Relaxed structures: Fe6CoGe

In Fe6CoGe, one Fe atom in 24 (next to 3 Co, 10 Fe and 1 Ge) was replaced by Al or Cr. All runs used one cell of 32 atoms, in which the atoms and the lattice relaxed.

Al substituting for Fe (next to 3 Co, 10 Fe and 1 Ge) in Fe6CoGe (R-3m), 1 in 24, spin-polarized, relaxed in r2SCAN:
{"group": "R3m", "cell": {"a": 8.111, "c": 20.02}, "sites": [["Al", "3a", 0, 0, 0.6303], ["Co", "3a", 0, 0, 0.0004], ["Co", "9b", 0.0043, 0.5021, 0.0005], ["Fe", "3a", 0, 0, 0.1213], ["Fe", "3a", 0, 0, 0.2471], ["Fe", "3a", 0, 0, 0.371], ["Fe", "3a", 0, 0, 0.7544], ["Fe", "3a", 0, 0, 0.8787], ["Fe", "9b", 0.0004, 0.5002, 0.122], ["Fe", "9b", 0.0006, 0.5003, 0.7521], ["Fe", "9b", 0.001, 0.5005, 0.3719], ["Fe", "9b", 0.0013, 0.5006, 0.6276], ["Fe", "9b", 0.1671, 0.3342, 0.2121], ["Fe", "9b", 0.1681, 0.3363, 0.5807], ["Ge", "3a", 0, 0, 0.4973], ["Ge", "9b", 0.1671, 0.3343, 0.8328]]}

Al substituting for Fe (next to 3 Co, 10 Fe and 1 Ge) in Fe6CoGe (R-3m), 1 in 24, spin-polarized, relaxed in PBEsol:
{"group": "R3m", "cell": {"a": 7.95, "c": 19.682}, "sites": [["Al", "3a", 0, 0, 0.1296], ["Co", "3a", 0, 0, 0.5006], ["Co", "9b", 0.0036, 0.5018, 0.5005], ["Fe", "3a", 0, 0, 0.2533], ["Fe", "3a", 0, 0, 0.3782], ["Fe", "3a", 0, 0, 0.6218], ["Fe", "3a", 0, 0, 0.749], ["Fe", "3a", 0, 0, 0.8715], ["Fe", "9b", 0.0002, 0.5001, 0.1269], ["Fe", "9b", 0.0002, 0.5001, 0.623], ["Fe", "9b", 0.0003, 0.5001, 0.2499], ["Fe", "9b", 0.001, 0.5005, 0.8728], ["Fe", "9b", 0.1678, 0.3357, 0.7105], ["Fe", "9b", 0.1685, 0.337, 0.0829], ["Ge", "3a", 0, 0, 0.9958], ["Ge", "9b", 0.1674, 0.3348, 0.3334]]}

Cr substituting for Fe (next to 3 Co, 10 Fe and 1 Ge) in Fe6CoGe (R-3m), 1 in 24, spin-polarized, relaxed in r2SCAN:
{"group": "R3m", "cell": {"a": 8.12, "c": 19.95}, "sites": [["Co", "3a", 0, 0, 0.5005], ["Co", "9b", 0.0034, 0.5017, 0.5003], ["Cr", "3a", 0, 0, 0.1266], ["Fe", "3a", 0, 0, 0.2534], ["Fe", "3a", 0, 0, 0.3782], ["Fe", "3a", 0, 0, 0.622], ["Fe", "3a", 0, 0, 0.748], ["Fe", "3a", 0, 0, 0.8726], ["Fe", "9b", 0.0005, 0.5003, 0.6215], ["Fe", "9b", 0.0006, 0.5003, 0.1278], ["Fe", "9b", 0.0007, 0.5004, 0.379], ["Fe", "9b", 0.0009, 0.5004, 0.2524], ["Fe", "9b", 0.0012, 0.5006, 0.8718], ["Fe", "9b", 0.169, 0.338, 0.0805], ["Ge", "3a", 0, 0, 0.0001], ["Ge", "9b", 0.0001, 0.5, 0.9996]]}

Cr substituting for Fe (next to 3 Co, 10 Fe and 1 Ge) in Fe6CoGe (R-3m), 1 in 24, spin-polarized, relaxed in PBEsol (doubtful):
{"group": "R3m", "cell": {"a": 7.95, "c": 19.577}, "sites": [["Co", "3a", 0, 0, 0], ["Co", "9b", 0.1677, 0.3353, 0.3331], ["Cr", "3a", 0, 0, 0.3731], ["Fe", "3a", 0, 0, 0.1226], ["Fe", "3a", 0, 0, 0.2508], ["Fe", "3a", 0, 0, 0.6273], ["Fe", "3a", 0, 0, 0.7504], ["Fe", "3a", 0, 0, 0.8772], ["Fe", "9b", 0.0004, 0.5002, 0.6271], ["Fe", "9b", 0.0009, 0.5005, 0.1225], ["Fe", "9b", 0.001, 0.5005, 0.8767], ["Fe", "9b", 0.1668, 0.3336, 0.5833], ["Fe", "9b", 0.1668, 0.3337, 0.7064], ["Fe", "9b", 0.1671, 0.3342, 0.0831], ["Ge", "3a", 0, 0, 0.5017], ["Ge", "9b", 0.0012, 0.5006, 0.5001]]}
